Ta3W3Al2 (R32)

The starting structure is that of Nb3Mo3Al2 (R32), with Nb replaced by Ta and Mo replaced by W.

The geometry is from PBEsol (GPAW, 500 eV cutoff) under symmetry constraints. Values from the machine-learned potential PET-OMAD-S follow a separate relaxation.

Computing times, on virtual CPUs of a shared server
Method | k-points | One run
PBEsol (GPAW) | 7×7×7 | 2.9 min on 4 CPUs
SCAN (VASP) | 7×7×7 | not given
PET-OMAD-S | n/a | under 1 s on 1 CPU
One run is the wall time to compute the 8-atom cell from scratch, at fixed geometry with those k-points, plus any analysis of its bands, orbitals and charges, which differs between methods.

The density of states is a broadened average over interpolated bands, and can be 20% or more from the value at the Fermi level itself. The orbitals' densities at the program's own Fermi level add up to more than the PBEsol density of states. Two such values in three are over 10% too low, and some by half.

The crystal is trigonal (R32). Its primitive cell in POSCAR format:
Ta3W3Al2
1.0
3.5769 2.0651 2.908
-3.5769 2.0651 2.908
0 -4.1303 2.908
Al Ta W
2 3 3
Direct
0.7511 0.7511 0.7511
0.2489 0.2489 0.2489
0.2466 0.7534 0.5
0.7534 0.5 0.2466
0.5 0.2466 0.7534
0.2505 0.7495 0
0.7495 0 0.2505
0 0.2505 0.7495

Property | Method and value
Formation energy (eV/atom) | PBEsol gives −0.105, PET-OMAD-S gives −0.098
Bulk modulus (GPa) | PET-OMAD-S gives 205
Density of states within 0.4 eV of E_F (states/eV per atom) | PBEsol gives 0.74

At 0 K, PET-OMAD-S finds no imaginary vibration in a supercell of 64 atoms.